Relaxed structures: BaTiO3

One point defect at a time was put into BaTiO3: O vacancy (next to 2 Ti); Ba vacancy. The perfect cell has 30 atoms. Its lattice was held, and the atoms relaxed.

BaTiO3 (P4mm), relaxed in PBE (VASP):
{"group": "P4mm", "cell": {"a": 3.991, "c": 4.181}, "sites": [["Ba", "1a", 0, 0, 0.5895], ["O", "1b", 0.5, 0.5, 0.5424], ["O", "2c", 0, 0.5, 0.0609], ["Ti", "1b", 0.5, 0.5, 0.1065]]}

A neutral O vacancy (next to 2 Ti) in BaTiO3 (P4mm), 30-atom cell, spin-polarized, relaxed in PBE (VASP):
29
Lattice="3.9914 3.9914 -4.1811 3.9914 -3.9914 -4.1811 -3.9914 0 -8.3622" pbc="T T T"
Ti 3.993 -0.109 -16.315
O 3.997 0.069 -14.477
Ba 2.002 -1.996 -14.278
Ba 1.991 1.996 -14.28
O 1.948 -0.089 -12.297
O 5.992 0.027 -12.261
O -0.002 1.996 -12.323
Ti 3.985 -0.001 -12.115
Ti 0.002 0.109 -12.134
O 0.005 -0.069 -10.296
O 3.979 -0.002 -10.267
Ba 2.027 -1.996 -10.047
Ba 2.028 1.996 -10.039
O -0.066 -1.996 -8.089
O 4.063 -1.996 -8.095
O 2.001 -0.027 -8.08
O -2.044 0.089 -8.116
O 6.037 0.089 -8.104
O 0.025 1.996 -8.137
O 3.97 1.996 -8.056
Ti -0.007 0.001 -7.934
Ti 3.988 -0.001 -7.907
O -0.012 0.002 -6.086
O 3.999 -0.043 -6.044
Ba 1.955 -1.996 -5.946
Ba 1.965 1.996 -5.943
O 2.045 -0.089 -3.922
Ti -0.003 0.001 -3.726
O 0.008 0.043 -1.863

A neutral Ba vacancy in BaTiO3 (P4mm), 30-atom cell, spin-polarized, relaxed in PBE (VASP):
29
Lattice="3.9914 3.9914 -4.1811 3.9914 -3.9914 -4.1811 -3.9914 0 -8.3622" pbc="T T T"
Ti 4.004 0.03 -16.213
O 3.95 -0.037 -14.429
Ba 1.968 -1.996 -14.257
Ba 2.011 1.996 -14.293
O -0.012 -1.996 -12.305
O 2.006 0.037 -12.302
O 0.024 1.996 -12.275
O 5.999 -0.034 -12.242
Ti 3.939 -0.012 -12.062
Ti 0.013 -0.03 -12.032
O 4.025 0.027 -10.253
O -0.042 0.037 -10.248
Ba 1.972 1.996 -10.08
O 4.011 1.996 -8.153
O 4.042 -1.996 -8.093
O -1.985 -0.037 -8.121
O 2.008 0.034 -8.061
O 6.043 0 -8.129
O 0.031 1.996 -8.113
O -0.032 -1.996 -8.036
Ti 3.916 -0.025 -7.987
Ti -0.053 0.012 -7.881
O 4.017 0.006 -6.16
O 0.033 -0.027 -6.072
Ba 2.004 -1.996 -5.957
Ba 1.978 1.996 -5.901
O 2.052 0 -3.948
Ti -0.075 0.025 -3.806
O 0.026 -0.006 -1.979
